Relaxed structures: CuInSe2

The amount of Si in CuInSe2 was varied, by putting it in place of one In atom in cells of 32 and 16 atoms. In each cell the atoms and the lattice relaxed.

Si substituting for In in CuInSe2 (I-42d), 12.5% Si, relaxed in PBEsol (Quantum ESPRESSO):
{"group": "I-4", "cell": {"a": 8.114, "c": 23.004}, "sites": [["Cu", "4e", 0, 0, 0.2461], ["Cu", "4f", 0, 0.5, 0.0001], ["Cu", "8g", 0.2419, 0.7566, 0.6225], ["In", "2a", 0, 0, 0], ["In", "2c", 0, 0.5, 0.25], ["In", "2d", 0, 0.5, 0.75], ["In", "8g", 0.2482, 0.7509, 0.3752], ["Se", "8g", 0.0132, 0.7466, 0.5571], ["Se", "8g", 0.0169, 0.2294, 0.3114], ["Se", "8g", 0.0176, 0.7331, 0.0628], ["Se", "8g", 0.0208, 0.2372, 0.815], ["Si", "2b", 0, 0, 0.5]]}

Si substituting for In in CuInSe2 (I-42d), 25% Si, relaxed in PBEsol (Quantum ESPRESSO):
16
Lattice="-2.8615 2.8628 -5.7372 2.8615 -2.8628 -5.7372 -5.7113 -5.7139 0" pbc="T T T"
In -2.856 -2.857 -11.461
Cu 0 0 -11.46
Se -4.483 -4.282 -10.016
Se -1.229 -1.432 -10.016
Se -1.38 -4.082 -7.195
Se -4.332 -1.631 -7.195
Se -7.105 -4.16 -7.058
Se 1.393 -1.554 -7.058
Cu -2.856 -2.857 -5.758
Si 0 0 -5.759
Se -4.171 -4.37 -4.41
Se -1.54 -1.344 -4.41
Cu -2.945 -5.748 -2.871
In -5.703 -2.866 -2.865
In -0.008 -2.848 -2.865
Cu -2.766 0.034 -2.871
